Relaxed structures: LiNbCl6

A uniaxial stress strained LiNbCl6 along [0001]. Positive strain is tensile. The atoms and the rest of the lattice relaxed, so that the only stress is the imposed one.

LiNbCl6 (R-3), relaxed in PBEsol (GPAW):
{"group": "R-3", "cell": {"a": 6.152, "c": 16.741}, "sites": [["Cl", "18f", 0.0019, 0.6881, 0.0807], ["Li", "3b", 0, 0, 0.5], ["Nb", "3a", 0, 0, 0]]}

LiNbCl6 (R-3), -0.8% uniaxial strain along [0001], relaxed in PBEsol (GPAW):
{"group": "R-3", "cell": {"a": 6.167, "c": 16.607}, "sites": [["Cl", "18f", 0.0019, 0.6885, 0.0811], ["Li", "3b", 0, 0, 0.5], ["Nb", "3a", 0, 0, 0]]}

LiNbCl6 (R-3), -1.6% uniaxial strain along [0001], relaxed in PBEsol (GPAW):
{"group": "R-3", "cell": {"a": 6.184, "c": 16.473}, "sites": [["Cl", "18f", 0.0021, 0.313, 0.0816], ["Li", "3b", 0, 0, 0.5], ["Nb", "3a", 0, 0, 0]]}

LiNbCl6 (R-3), -2.4% uniaxial strain along [0001], relaxed in PBEsol (GPAW):
{"group": "R-3", "cell": {"a": 6.202, "c": 16.339}, "sites": [["Cl", "18f", 0.0024, 0.3125, 0.082], ["Li", "3b", 0, 0, 0.5], ["Nb", "3a", 0, 0, 0]]}

LiNbCl6 (R-3), -2.4% uniaxial strain along [0001], other dimensions held, relaxed in PBEsol (GPAW):
{"group": "R-3", "cell": {"a": 6.151, "c": 16.339}, "sites": [["Cl", "18f", 0.0005, 0.6866, 0.918], ["Li", "3b", 0, 0, 0.5], ["Nb", "3a", 0, 0, 0]]}
